Relaxed structures: Ti5TaAl2C4

In Ti5TaAl2C4, every Ta atom was replaced by V or Mo. Each began in the structure of Ti5TaAl2C4, and the atoms and the lattice relaxed within its symmetry.

Ti5TaAl2C4 (P-3m1), relaxed in optPBE-vdW (VASP):
{"group": "P-3m1", "cell": {"a": 3.11, "c": 18.678}, "sites": [["Al", "2c", 0, 0, 0.2487], ["C", "2d", "1/3", "2/3", 0.0694], ["C", "2d", "1/3", "2/3", 0.4277], ["Ta", "1b", 0, 0, 0.5], ["Ti", "1a", 0, 0, 0], ["Ti", "2d", "1/3", "2/3", 0.6306], ["Ti", "2d", "1/3", "2/3", 0.8732]]}

Ti5TaAl2C4 (P-3m1), relaxed in AM05 (VASP):
{"group": "P-3m1", "cell": {"a": 3.068, "c": 18.515}, "sites": [["Al", "2c", 0, 0, 0.2486], ["C", "2d", "1/3", "2/3", 0.0689], ["C", "2d", "1/3", "2/3", 0.428], ["Ta", "1b", 0, 0, 0.5], ["Ti", "1a", 0, 0, 0], ["Ti", "2d", "1/3", "2/3", 0.63], ["Ti", "2d", "1/3", "2/3", 0.8737]]}

Ti5TaAl2C4 (P-3m1), relaxed in r2SCAN+rVV10 (VASP):
{"group": "P-3m1", "cell": {"a": 3.084, "c": 18.608}, "sites": [["Al", "2c", 0, 0, 0.2487], ["C", "2d", "1/3", "2/3", 0.0693], ["C", "2d", "1/3", "2/3", 0.4278], ["Ta", "1b", 0, 0, 0.5], ["Ti", "1a", 0, 0, 0], ["Ti", "2d", "1/3", "2/3", 0.6307], ["Ti", "2d", "1/3", "2/3", 0.873]]}

Ti5TaAl2C4 (P-3m1), relaxed in HSE06 (our DFT code):
{"group": "P-3m1", "cell": {"a": 3.076, "c": 18.55}, "sites": [["Al", "2c", 0, 0, 0.2487], ["C", "2d", "1/3", "2/3", 0.0692], ["C", "2d", "1/3", "2/3", 0.4276], ["Ta", "1b", 0, 0, 0.5], ["Ti", "1a", 0, 0, 0], ["Ti", "2d", "1/3", "2/3", 0.63], ["Ti", "2d", "1/3", "2/3", 0.8738]]}

Ti5TaAl2C4 (P-3m1), relaxed in HISS (our DFT code):
{"group": "P-3m1", "cell": {"a": 3.063, "c": 18.506}, "sites": [["Al", "2c", 0, 0, 0.2487], ["C", "2d", "1/3", "2/3", 0.0693], ["C", "2d", "1/3", "2/3", 0.4275], ["Ta", "1b", 0, 0, 0.5], ["Ti", "1a", 0, 0, 0], ["Ti", "2d", "1/3", "2/3", 0.6301], ["Ti", "2d", "1/3", "2/3", 0.8737]]}

Ti5VAl2C4 (P-3m1), relaxed in PBEsol (our DFT code):
{"group": "P-3m1", "cell": {"a": 3.033, "c": 18.284}, "sites": [["Al", "2c", 0, 0, 0.2532], ["C", "2d", "1/3", "2/3", 0.0701], ["C", "2d", "1/3", "2/3", 0.4355], ["Ti", "1a", 0, 0, 0], ["Ti", "2d", "1/3", "2/3", 0.6229], ["Ti", "2d", "1/3", "2/3", 0.8712], ["V", "1b", 0, 0, 0.5]]}

Ti5VAl2C4 (P-3m1), relaxed in HSE06 (our DFT code):
{"group": "P-3m1", "cell": {"a": 3.039, "c": 18.315}, "sites": [["Al", "2c", 0, 0, 0.2533], ["C", "2d", "1/3", "2/3", 0.0704], ["C", "2d", "1/3", "2/3", 0.4356], ["Ti", "1a", 0, 0, 0], ["Ti", "2d", "1/3", "2/3", 0.6222], ["Ti", "2d", "1/3", "2/3", 0.8714], ["V", "1b", 0, 0, 0.5]]}

Ti5MoAl2C4 (P-3m1), relaxed in PBEsol (our DFT code):
{"group": "P-3m1", "cell": {"a": 3.049, "c": 18.447}, "sites": [["Al", "2c", 0, 0, 0.2499], ["C", "2d", "1/3", "2/3", 0.0693], ["C", "2d", "1/3", "2/3", 0.4298], ["Mo", "1b", 0, 0, 0.5], ["Ti", "1a", 0, 0, 0], ["Ti", "2d", "1/3", "2/3", 0.6275], ["Ti", "2d", "1/3", "2/3", 0.8725]]}

Ti5MoAl2C4 (P-3m1), relaxed in optPBE-vdW (VASP):
{"group": "P-3m1", "cell": {"a": 3.089, "c": 18.618}, "sites": [["Al", "2c", 0, 0, 0.2499], ["C", "2d", "1/3", "2/3", 0.0696], ["C", "2d", "1/3", "2/3", 0.4294], ["Mo", "1b", 0, 0, 0.5], ["Ti", "1a", 0, 0, 0], ["Ti", "2d", "1/3", "2/3", 0.628], ["Ti", "2d", "1/3", "2/3", 0.872]]}

Ti5MoAl2C4 (P-3m1), relaxed in AM05 (VASP):
{"group": "P-3m1", "cell": {"a": 3.045, "c": 18.455}, "sites": [["Al", "2c", 0, 0, 0.25], ["C", "2d", "1/3", "2/3", 0.0692], ["C", "2d", "1/3", "2/3", 0.4302], ["Mo", "1b", 0, 0, 0.5], ["Ti", "1a", 0, 0, 0], ["Ti", "2d", "1/3", "2/3", 0.6274], ["Ti", "2d", "1/3", "2/3", 0.8725]]}

Ti5MoAl2C4 (P-3m1), relaxed in r2SCAN+rVV10 (VASP):
{"group": "P-3m1", "cell": {"a": 3.064, "c": 18.548}, "sites": [["Al", "2c", 0, 0, 0.25], ["C", "2d", "1/3", "2/3", 0.0695], ["C", "2d", "1/3", "2/3", 0.4295], ["Mo", "1b", 0, 0, 0.5], ["Ti", "1a", 0, 0, 0], ["Ti", "2d", "1/3", "2/3", 0.6281], ["Ti", "2d", "1/3", "2/3", 0.8717]]}

Ti5MoAl2C4 (P-3m1), relaxed in HSE06 (our DFT code):
{"group": "P-3m1", "cell": {"a": 3.051, "c": 18.495}, "sites": [["Al", "2c", 0, 0, 0.25], ["C", "2d", "1/3", "2/3", 0.0694], ["C", "2d", "1/3", "2/3", 0.4296], ["Mo", "1b", 0, 0, 0.5], ["Ti", "1a", 0, 0, 0], ["Ti", "2d", "1/3", "2/3", 0.6273], ["Ti", "2d", "1/3", "2/3", 0.8724]]}

Ti5MoAl2C4 (P-3m1), relaxed in HISS (our DFT code):
{"group": "P-3m1", "cell": {"a": 3.038, "c": 18.453}, "sites": [["Al", "2c", 0, 0, 0.2501], ["C", "2d", "1/3", "2/3", 0.0694], ["C", "2d", "1/3", "2/3", 0.4294], ["Mo", "1b", 0, 0, 0.5], ["Ti", "1a", 0, 0, 0], ["Ti", "2d", "1/3", "2/3", 0.6271], ["Ti", "2d", "1/3", "2/3", 0.8724]]}
